Relaxed structures: SnSi2Ge3

In SnSi2Ge3, every Sn atom was replaced by Zr or Pb. Each began in the structure of SnSi2Ge3, and the atoms and the lattice relaxed within its symmetry.

SnSi2Ge3 (P3m1), relaxed in r2SCAN (our DFT code):
{"group": "P3m1", "cell": {"a": 4.036, "c": 20.097}, "sites": [["Ge", "1b", "1/3", "2/3", 0.3374], ["Ge", "1b", "1/3", "2/3", 0.6549], ["Ge", "1b", "1/3", "2/3", 0.996], ["Ge", "1c", "2/3", "1/3", 0.1798], ["Ge", "1c", "2/3", "1/3", 0.4963], ["Ge", "1c", "2/3", "1/3", 0.8387], ["Si", "1b", "1/3", "2/3", 0.458], ["Si", "1c", "2/3", "1/3", 0.2991], ["Si", "1c", "2/3", "1/3", 0.6171], ["Si", "1c", "2/3", "1/3", 0.9581], ["Sn", "1b", "1/3", "2/3", 0.1278], ["Sn", "1b", "1/3", "2/3", 0.7868]]}

SnSi2Ge3 (P3m1), relaxed in PBEsol (our DFT code):
{"group": "P3m1", "cell": {"a": 4.027, "c": 20.066}, "sites": [["Ge", "1b", "1/3", "2/3", 0.3378], ["Ge", "1b", "1/3", "2/3", 0.6542], ["Ge", "1b", "1/3", "2/3", 0.9958], ["Ge", "1c", "2/3", "1/3", 0.1804], ["Ge", "1c", "2/3", "1/3", 0.4961], ["Ge", "1c", "2/3", "1/3", 0.8389], ["Si", "1b", "1/3", "2/3", 0.4584], ["Si", "1c", "2/3", "1/3", 0.2998], ["Si", "1c", "2/3", "1/3", 0.6168], ["Si", "1c", "2/3", "1/3", 0.9582], ["Sn", "1b", "1/3", "2/3", 0.1275], ["Sn", "1b", "1/3", "2/3", 0.786]]}

SnSi2Ge3 (P3m1), relaxed in optB88-vdW (VASP):
{"group": "P3m1", "cell": {"a": 4.092, "c": 20.424}, "sites": [["Ge", "1b", "1/3", "2/3", 0.3377], ["Ge", "1b", "1/3", "2/3", 0.6546], ["Ge", "1b", "1/3", "2/3", 0.9958], ["Ge", "1c", "2/3", "1/3", 0.1802], ["Ge", "1c", "2/3", "1/3", 0.4963], ["Ge", "1c", "2/3", "1/3", 0.839], ["Si", "1b", "1/3", "2/3", 0.458], ["Si", "1c", "2/3", "1/3", 0.2994], ["Si", "1c", "2/3", "1/3", 0.6168], ["Si", "1c", "2/3", "1/3", 0.9582], ["Sn", "1b", "1/3", "2/3", 0.1275], ["Sn", "1b", "1/3", "2/3", 0.7864]]}

SnSi2Ge3 (P3m1), relaxed in LAK (VASP):
{"group": "P3m1", "cell": {"a": 4.099, "c": 20.422}, "sites": [["Ge", "1b", "1/3", "2/3", 0.3375], ["Ge", "1b", "1/3", "2/3", 0.6547], ["Ge", "1b", "1/3", "2/3", 0.9959], ["Ge", "1c", "2/3", "1/3", 0.1801], ["Ge", "1c", "2/3", "1/3", 0.4962], ["Ge", "1c", "2/3", "1/3", 0.8387], ["Si", "1b", "1/3", "2/3", 0.4578], ["Si", "1c", "2/3", "1/3", 0.2991], ["Si", "1c", "2/3", "1/3", 0.6167], ["Si", "1c", "2/3", "1/3", 0.9578], ["Sn", "1b", "1/3", "2/3", 0.1284], ["Sn", "1b", "1/3", "2/3", 0.7871]]}

SnSi2Ge3 (P3m1), relaxed in MS-B86bl (VASP):
{"group": "P3m1", "cell": {"a": 4.045, "c": 20.168}, "sites": [["Ge", "1b", "1/3", "2/3", 0.3375], ["Ge", "1b", "1/3", "2/3", 0.6541], ["Ge", "1b", "1/3", "2/3", 0.9966], ["Ge", "1c", "2/3", "1/3", 0.1806], ["Ge", "1c", "2/3", "1/3", 0.4967], ["Ge", "1c", "2/3", "1/3", 0.838], ["Si", "1b", "1/3", "2/3", 0.4581], ["Si", "1c", "2/3", "1/3", 0.2996], ["Si", "1c", "2/3", "1/3", 0.6169], ["Si", "1c", "2/3", "1/3", 0.9579], ["Sn", "1b", "1/3", "2/3", 0.1283], ["Sn", "1b", "1/3", "2/3", 0.7856]]}

SnSi2Ge3 (P3m1), relaxed in HSE06 (our DFT code):
{"group": "P3m1", "cell": {"a": 4.04, "c": 20.089}, "sites": [["Ge", "1b", "1/3", "2/3", 0.3373], ["Ge", "1b", "1/3", "2/3", 0.6551], ["Ge", "1b", "1/3", "2/3", 0.996], ["Ge", "1c", "2/3", "1/3", 0.1795], ["Ge", "1c", "2/3", "1/3", 0.4963], ["Ge", "1c", "2/3", "1/3", 0.8386], ["Si", "1b", "1/3", "2/3", 0.458], ["Si", "1c", "2/3", "1/3", 0.299], ["Si", "1c", "2/3", "1/3", 0.6172], ["Si", "1c", "2/3", "1/3", 0.9581], ["Sn", "1b", "1/3", "2/3", 0.1278], ["Sn", "1b", "1/3", "2/3", 0.7869]]}

SnSi2Ge3 (P3m1), relaxed in HISS+SOC (our DFT code):
{"group": "P3m1", "cell": {"a": 4.014, "c": 19.976}, "sites": [["Ge", "1b", "1/3", "2/3", 0.3371], ["Ge", "1b", "1/3", "2/3", 0.6556], ["Ge", "1b", "1/3", "2/3", 0.9961], ["Ge", "1c", "2/3", "1/3", 0.179], ["Ge", "1c", "2/3", "1/3", 0.4966], ["Ge", "1c", "2/3", "1/3", 0.8385], ["Si", "1b", "1/3", "2/3", 0.4579], ["Si", "1c", "2/3", "1/3", 0.2986], ["Si", "1c", "2/3", "1/3", 0.6175], ["Si", "1c", "2/3", "1/3", 0.9582], ["Sn", "1b", "1/3", "2/3", 0.1278], ["Sn", "1b", "1/3", "2/3", 0.7872]]}

SnSi2Ge3 (P3m1), relaxed in LDA (CP2K):
{"group": "P3m1", "cell": {"a": 3.98, "c": 19.797}, "sites": [["Ge", "1b", "1/3", "2/3", 0.3372], ["Ge", "1b", "1/3", "2/3", 0.6555], ["Ge", "1b", "1/3", "2/3", 0.9962], ["Ge", "1c", "2/3", "1/3", 0.1789], ["Ge", "1c", "2/3", "1/3", 0.4965], ["Ge", "1c", "2/3", "1/3", 0.8382], ["Si", "1b", "1/3", "2/3", 0.4582], ["Si", "1c", "2/3", "1/3", 0.2988], ["Si", "1c", "2/3", "1/3", 0.6176], ["Si", "1c", "2/3", "1/3", 0.9581], ["Sn", "1b", "1/3", "2/3", 0.1277], ["Sn", "1b", "1/3", "2/3", 0.787]]}

ZrSi2Ge3 (P3m1), unstable to distortion according to a learned potential, relaxed in r2SCAN (our DFT code):
{"group": "P3m1", "cell": {"a": 3.976, "c": 20.803}, "sites": [["Ge", "1b", "1/3", "2/3", 0.34], ["Ge", "1b", "1/3", "2/3", 0.651], ["Ge", "1b", "1/3", "2/3", 0.9958], ["Ge", "1c", "2/3", "1/3", 0.1877], ["Ge", "1c", "2/3", "1/3", 0.4948], ["Ge", "1c", "2/3", "1/3", 0.8423], ["Si", "1b", "1/3", "2/3", 0.4568], ["Si", "1c", "2/3", "1/3", 0.3021], ["Si", "1c", "2/3", "1/3", 0.6116], ["Si", "1c", "2/3", "1/3", 0.9572], ["Zr", "1b", "1/3", "2/3", 0.1279], ["Zr", "1b", "1/3", "2/3", 0.7829]]}

ZrSi2Ge3 (P3m1), unstable to distortion according to a learned potential, relaxed in PBEsol (our DFT code):
{"group": "P3m1", "cell": {"a": 3.942, "c": 20.818}, "sites": [["Ge", "1b", "1/3", "2/3", 0.3401], ["Ge", "1b", "1/3", "2/3", 0.6515], ["Ge", "1b", "1/3", "2/3", 0.9959], ["Ge", "1c", "2/3", "1/3", 0.1877], ["Ge", "1c", "2/3", "1/3", 0.4952], ["Ge", "1c", "2/3", "1/3", 0.8429], ["Si", "1b", "1/3", "2/3", 0.4566], ["Si", "1c", "2/3", "1/3", 0.302], ["Si", "1c", "2/3", "1/3", 0.6114], ["Si", "1c", "2/3", "1/3", 0.9576], ["Zr", "1b", "1/3", "2/3", 0.1267], ["Zr", "1b", "1/3", "2/3", 0.7824]]}

ZrSi2Ge3 (P3m1), unstable to distortion according to a learned potential, relaxed in LAK (VASP):
{"group": "P3m1", "cell": {"a": 4.039, "c": 21.089}, "sites": [["Ge", "1b", "1/3", "2/3", 0.3402], ["Ge", "1b", "1/3", "2/3", 0.6505], ["Ge", "1b", "1/3", "2/3", 0.9956], ["Ge", "1c", "2/3", "1/3", 0.1879], ["Ge", "1c", "2/3", "1/3", 0.4947], ["Ge", "1c", "2/3", "1/3", 0.8421], ["Si", "1b", "1/3", "2/3", 0.4569], ["Si", "1c", "2/3", "1/3", 0.3023], ["Si", "1c", "2/3", "1/3", 0.6114], ["Si", "1c", "2/3", "1/3", 0.957], ["Zr", "1b", "1/3", "2/3", 0.1285], ["Zr", "1b", "1/3", "2/3", 0.7829]]}

ZrSi2Ge3 (P3m1), unstable to distortion according to a learned potential, relaxed in HSE06 (our DFT code):
{"group": "P3m1", "cell": {"a": 3.982, "c": 20.812}, "sites": [["Ge", "1b", "1/3", "2/3", 0.3401], ["Ge", "1b", "1/3", "2/3", 0.6506], ["Ge", "1b", "1/3", "2/3", 0.9957], ["Ge", "1c", "2/3", "1/3", 0.1878], ["Ge", "1c", "2/3", "1/3", 0.4947], ["Ge", "1c", "2/3", "1/3", 0.8421], ["Si", "1b", "1/3", "2/3", 0.457], ["Si", "1c", "2/3", "1/3", 0.3025], ["Si", "1c", "2/3", "1/3", 0.6115], ["Si", "1c", "2/3", "1/3", 0.9571], ["Zr", "1b", "1/3", "2/3", 0.1281], ["Zr", "1b", "1/3", "2/3", 0.7827]]}

ZrSi2Ge3 (P3m1), unstable to distortion according to a learned potential, relaxed in HISS+SOC (our DFT code):
{"group": "P3m1", "cell": {"a": 3.97, "c": 20.724}, "sites": [["Ge", "1b", "1/3", "2/3", 0.3402], ["Ge", "1b", "1/3", "2/3", 0.6501], ["Ge", "1b", "1/3", "2/3", 0.9955], ["Ge", "1c", "2/3", "1/3", 0.1882], ["Ge", "1c", "2/3", "1/3", 0.4945], ["Ge", "1c", "2/3", "1/3", 0.8422], ["Si", "1b", "1/3", "2/3", 0.457], ["Si", "1c", "2/3", "1/3", 0.3027], ["Si", "1c", "2/3", "1/3", 0.6112], ["Si", "1c", "2/3", "1/3", 0.957], ["Zr", "1b", "1/3", "2/3", 0.1286], ["Zr", "1b", "1/3", "2/3", 0.7828]]}

PbSi2Ge3 (P3m1), relaxed in r2SCAN (our DFT code):
{"group": "P3m1", "cell": {"a": 4.058, "c": 20.496}, "sites": [["Ge", "1b", "1/3", "2/3", 0.3398], ["Ge", "1b", "1/3", "2/3", 0.6501], ["Ge", "1b", "1/3", "2/3", 0.9942], ["Ge", "1c", "2/3", "1/3", 0.1856], ["Ge", "1c", "2/3", "1/3", 0.4952], ["Ge", "1c", "2/3", "1/3", 0.8417], ["Pb", "1b", "1/3", "2/3", 0.1274], ["Pb", "1b", "1/3", "2/3", 0.7835], ["Si", "1b", "1/3", "2/3", 0.4581], ["Si", "1c", "2/3", "1/3", 0.3025], ["Si", "1c", "2/3", "1/3", 0.6138], ["Si", "1c", "2/3", "1/3", 0.9581]]}

PbSi2Ge3 (P3m1), relaxed in PBEsol (our DFT code):
{"group": "P3m1", "cell": {"a": 4.043, "c": 20.501}, "sites": [["Ge", "1b", "1/3", "2/3", 0.3404], ["Ge", "1b", "1/3", "2/3", 0.6489], ["Ge", "1b", "1/3", "2/3", 0.9939], ["Ge", "1c", "2/3", "1/3", 0.1868], ["Ge", "1c", "2/3", "1/3", 0.4949], ["Ge", "1c", "2/3", "1/3", 0.8419], ["Pb", "1b", "1/3", "2/3", 0.1271], ["Pb", "1b", "1/3", "2/3", 0.7821], ["Si", "1b", "1/3", "2/3", 0.4586], ["Si", "1c", "2/3", "1/3", 0.3036], ["Si", "1c", "2/3", "1/3", 0.6133], ["Si", "1c", "2/3", "1/3", 0.9585]]}

PbSi2Ge3 (P3m1), relaxed in optB88-vdW (VASP):
{"group": "P3m1", "cell": {"a": 4.108, "c": 20.964}, "sites": [["Ge", "1b", "1/3", "2/3", 0.3406], ["Ge", "1b", "1/3", "2/3", 0.6487], ["Ge", "1b", "1/3", "2/3", 0.9939], ["Ge", "1c", "2/3", "1/3", 0.1875], ["Ge", "1c", "2/3", "1/3", 0.4949], ["Ge", "1c", "2/3", "1/3", 0.8426], ["Pb", "1b", "1/3", "2/3", 0.1273], ["Pb", "1b", "1/3", "2/3", 0.782], ["Si", "1b", "1/3", "2/3", 0.458], ["Si", "1c", "2/3", "1/3", 0.3035], ["Si", "1c", "2/3", "1/3", 0.6126], ["Si", "1c", "2/3", "1/3", 0.9584]]}

PbSi2Ge3 (P3m1), relaxed in LAK (VASP):
{"group": "P3m1", "cell": {"a": 4.127, "c": 20.882}, "sites": [["Ge", "1b", "1/3", "2/3", 0.34], ["Ge", "1b", "1/3", "2/3", 0.6494], ["Ge", "1b", "1/3", "2/3", 0.994], ["Ge", "1c", "2/3", "1/3", 0.1865], ["Ge", "1c", "2/3", "1/3", 0.4949], ["Ge", "1c", "2/3", "1/3", 0.8419], ["Pb", "1b", "1/3", "2/3", 0.1283], ["Pb", "1b", "1/3", "2/3", 0.7839], ["Si", "1b", "1/3", "2/3", 0.4576], ["Si", "1c", "2/3", "1/3", 0.3028], ["Si", "1c", "2/3", "1/3", 0.613], ["Si", "1c", "2/3", "1/3", 0.9577]]}

PbSi2Ge3 (P3m1), relaxed in MS-B86bl (VASP):
{"group": "P3m1", "cell": {"a": 4.055, "c": 20.615}, "sites": [["Ge", "1b", "1/3", "2/3", 0.3417], ["Ge", "1b", "1/3", "2/3", 0.6499], ["Ge", "1b", "1/3", "2/3", 0.9922], ["Ge", "1c", "2/3", "1/3", 0.1875], ["Ge", "1c", "2/3", "1/3", 0.4962], ["Ge", "1c", "2/3", "1/3", 0.8402], ["Pb", "1b", "1/3", "2/3", 0.1267], ["Pb", "1b", "1/3", "2/3", 0.782], ["Si", "1b", "1/3", "2/3", 0.4593], ["Si", "1c", "2/3", "1/3", 0.3041], ["Si", "1c", "2/3", "1/3", 0.6139], ["Si", "1c", "2/3", "1/3", 0.9563]]}

PbSi2Ge3 (P3m1), relaxed in HSE06 (our DFT code):
{"group": "P3m1", "cell": {"a": 4.068, "c": 20.39}, "sites": [["Ge", "1b", "1/3", "2/3", 0.3391], ["Ge", "1b", "1/3", "2/3", 0.6511], ["Ge", "1b", "1/3", "2/3", 0.9945], ["Ge", "1c", "2/3", "1/3", 0.1842], ["Ge", "1c", "2/3", "1/3", 0.4953], ["Ge", "1c", "2/3", "1/3", 0.8406], ["Pb", "1b", "1/3", "2/3", 0.1278], ["Pb", "1b", "1/3", "2/3", 0.7844], ["Si", "1b", "1/3", "2/3", 0.4582], ["Si", "1c", "2/3", "1/3", 0.3019], ["Si", "1c", "2/3", "1/3", 0.6147], ["Si", "1c", "2/3", "1/3", 0.9581]]}

PbSi2Ge3 (P3m1), relaxed in HISS+SOC (our DFT code):
{"group": "P3m1", "cell": {"a": 4.042, "c": 20.193}, "sites": [["Ge", "1b", "1/3", "2/3", 0.3384], ["Ge", "1b", "1/3", "2/3", 0.6522], ["Ge", "1b", "1/3", "2/3", 0.9951], ["Ge", "1c", "2/3", "1/3", 0.1827], ["Ge", "1c", "2/3", "1/3", 0.4956], ["Ge", "1c", "2/3", "1/3", 0.8401], ["Pb", "1b", "1/3", "2/3", 0.128], ["Pb", "1b", "1/3", "2/3", 0.7851], ["Si", "1b", "1/3", "2/3", 0.458], ["Si", "1c", "2/3", "1/3", 0.3009], ["Si", "1c", "2/3", "1/3", 0.6154], ["Si", "1c", "2/3", "1/3", 0.9584]]}

PbSi2Ge3 (P3m1), relaxed in LDA (CP2K):
{"group": "P3m1", "cell": {"a": 3.998, "c": 20.04}, "sites": [["Ge", "1b", "1/3", "2/3", 0.3389], ["Ge", "1b", "1/3", "2/3", 0.6519], ["Ge", "1b", "1/3", "2/3", 0.9949], ["Ge", "1c", "2/3", "1/3", 0.183], ["Ge", "1c", "2/3", "1/3", 0.4955], ["Ge", "1c", "2/3", "1/3", 0.8402], ["Pb", "1b", "1/3", "2/3", 0.1274], ["Pb", "1b", "1/3", "2/3", 0.7847], ["Si", "1b", "1/3", "2/3", 0.4584], ["Si", "1c", "2/3", "1/3", 0.3014], ["Si", "1c", "2/3", "1/3", 0.6153], ["Si", "1c", "2/3", "1/3", 0.9582]]}

PbSi2Ge3 (P3m1), held on the lattice of SnSi2Ge3, relaxed in r2SCAN (our DFT code):
{"group": "P3m1", "cell": {"a": 4.037, "c": 20.094}, "sites": [["Ge", "1b", "1/3", "2/3", 0.3395], ["Ge", "1b", "1/3", "2/3", 0.6499], ["Ge", "1b", "1/3", "2/3", 0.9939], ["Ge", "1c", "2/3", "1/3", 0.1851], ["Ge", "1c", "2/3", "1/3", 0.495], ["Ge", "1c", "2/3", "1/3", 0.8412], ["Pb", "1b", "1/3", "2/3", 0.1273], ["Pb", "1b", "1/3", "2/3", 0.7835], ["Si", "1b", "1/3", "2/3", 0.4587], ["Si", "1c", "2/3", "1/3", 0.3028], ["Si", "1c", "2/3", "1/3", 0.6145], ["Si", "1c", "2/3", "1/3", 0.9586]]}

PbSi2Ge3 (P3m1), held on the lattice of SnSi2Ge3, relaxed in PBEsol (our DFT code):
{"group": "P3m1", "cell": {"a": 4.027, "c": 20.066}, "sites": [["Ge", "1b", "1/3", "2/3", 0.3401], ["Ge", "1b", "1/3", "2/3", 0.6486], ["Ge", "1b", "1/3", "2/3", 0.9935], ["Ge", "1c", "2/3", "1/3", 0.1862], ["Ge", "1c", "2/3", "1/3", 0.4946], ["Ge", "1c", "2/3", "1/3", 0.8415], ["Pb", "1b", "1/3", "2/3", 0.127], ["Pb", "1b", "1/3", "2/3", 0.7822], ["Si", "1b", "1/3", "2/3", 0.4593], ["Si", "1c", "2/3", "1/3", 0.3041], ["Si", "1c", "2/3", "1/3", 0.6141], ["Si", "1c", "2/3", "1/3", 0.959]]}

PbSi2Ge3 (P3m1), held on the lattice of SnSi2Ge3, relaxed in LAK (VASP):
{"group": "P3m1", "cell": {"a": 4.1, "c": 20.408}, "sites": [["Ge", "1b", "1/3", "2/3", 0.3394], ["Ge", "1b", "1/3", "2/3", 0.6498], ["Ge", "1b", "1/3", "2/3", 0.9939], ["Ge", "1c", "2/3", "1/3", 0.1853], ["Ge", "1c", "2/3", "1/3", 0.4949], ["Ge", "1c", "2/3", "1/3", 0.8414], ["Pb", "1b", "1/3", "2/3", 0.1281], ["Pb", "1b", "1/3", "2/3", 0.7842], ["Si", "1b", "1/3", "2/3", 0.4581], ["Si", "1c", "2/3", "1/3", 0.3025], ["Si", "1c", "2/3", "1/3", 0.614], ["Si", "1c", "2/3", "1/3", 0.9584]]}

PbSi2Ge3 (P3m1), held on the lattice of SnSi2Ge3, relaxed in HSE06 (our DFT code):
{"group": "P3m1", "cell": {"a": 4.042, "c": 20.08}, "sites": [["Ge", "1b", "1/3", "2/3", 0.3389], ["Ge", "1b", "1/3", "2/3", 0.6509], ["Ge", "1b", "1/3", "2/3", 0.9944], ["Ge", "1c", "2/3", "1/3", 0.1839], ["Ge", "1c", "2/3", "1/3", 0.4952], ["Ge", "1c", "2/3", "1/3", 0.8404], ["Pb", "1b", "1/3", "2/3", 0.1277], ["Pb", "1b", "1/3", "2/3", 0.7843], ["Si", "1b", "1/3", "2/3", 0.4585], ["Si", "1c", "2/3", "1/3", 0.3021], ["Si", "1c", "2/3", "1/3", 0.6151], ["Si", "1c", "2/3", "1/3", 0.9585]]}

PbSi2Ge3 (P3m1), held on the lattice of SnSi2Ge3, relaxed in HISS+SOC (our DFT code):
{"group": "P3m1", "cell": {"a": 4.015, "c": 19.971}, "sites": [["Ge", "1b", "1/3", "2/3", 0.3384], ["Ge", "1b", "1/3", "2/3", 0.6521], ["Ge", "1b", "1/3", "2/3", 0.9949], ["Ge", "1c", "2/3", "1/3", 0.1827], ["Ge", "1c", "2/3", "1/3", 0.4956], ["Ge", "1c", "2/3", "1/3", 0.8399], ["Pb", "1b", "1/3", "2/3", 0.1278], ["Pb", "1b", "1/3", "2/3", 0.7849], ["Si", "1b", "1/3", "2/3", 0.4583], ["Si", "1c", "2/3", "1/3", 0.3012], ["Si", "1c", "2/3", "1/3", 0.6157], ["Si", "1c", "2/3", "1/3", 0.9585]]}
